Relaxed structures: Co2ZrSi2

A uniaxial stress strained Co2ZrSi2 along [001]. Positive strain is tensile. Indices refer to the conventional cell of the ordered crystal (I4/mmm). The atoms and the rest of the lattice relaxed, so that the only stress is the imposed one.

Co2ZrSi2 (I4/mmm), -1.5% uniaxial strain along [001], relaxed in PBEsol (GPAW):
{"group": "I4/mmm", "cell": {"a": 3.726, "c": 9.463}, "sites": [["Co", "4d", 0, 0.5, 0.25], ["Si", "4e", 0, 0, 0.3777], ["Zr", "2a", 0, 0, 0]]}

Co2ZrSi2 (I4/mmm), -1.5% uniaxial strain along [001], relaxed in PBE (VASP):
{"group": "I4/mmm", "cell": {"a": 3.759, "c": 9.526}, "sites": [["Co", "4d", 0, 0.5, 0.25], ["Si", "4e", 0, 0, 0.3775], ["Zr", "2a", 0, 0, 0]]}

Co2ZrSi2 (I4/mmm), +1.5% uniaxial strain along [001], relaxed in PBEsol (GPAW):
{"group": "I4/mmm", "cell": {"a": 3.694, "c": 9.751}, "sites": [["Co", "4d", 0, 0.5, 0.25], ["Si", "4e", 0, 0, 0.3786], ["Zr", "2a", 0, 0, 0]]}

Co2ZrSi2 (I4/mmm), +1.5% uniaxial strain along [001], relaxed in PBE (VASP):
{"group": "I4/mmm", "cell": {"a": 3.727, "c": 9.816}, "sites": [["Co", "4d", 0, 0.5, 0.25], ["Si", "4e", 0, 0, 0.3785], ["Zr", "2a", 0, 0, 0]]}

Co2ZrSi2 (I4/mmm), +3% uniaxial strain along [001], relaxed in PBEsol (GPAW):
{"group": "I4/mmm", "cell": {"a": 3.68, "c": 9.896}, "sites": [["Co", "4d", 0, 0.5, 0.25], ["Si", "4e", 0, 0, 0.3788], ["Zr", "2a", 0, 0, 0]]}

Co2ZrSi2 (I4/mmm), +3% uniaxial strain along [001], relaxed in PBE (VASP):
{"group": "I4/mmm", "cell": {"a": 3.714, "c": 9.961}, "sites": [["Co", "4d", 0, 0.5, 0.25], ["Si", "4e", 0, 0, 0.3787], ["Zr", "2a", 0, 0, 0]]}

Co2ZrSi2 (I4/mmm), +3% uniaxial strain along [001], other dimensions held, relaxed in PBEsol (GPAW):
{"group": "I4/mmm", "cell": {"a": 3.709, "c": 9.896}, "sites": [["Co", "4d", 0, 0.5, 0.25], ["Si", "4e", 0, 0, 0.3784], ["Zr", "2a", 0, 0, 0]]}

Co2ZrSi2 (I4/mmm), +3% uniaxial strain along [001], other dimensions held, relaxed in PBE (VASP):
{"group": "I4/mmm", "cell": {"a": 3.742, "c": 9.961}, "sites": [["Co", "4d", 0, 0.5, 0.25], ["Si", "4e", 0, 0, 0.3782], ["Zr", "2a", 0, 0, 0]]}
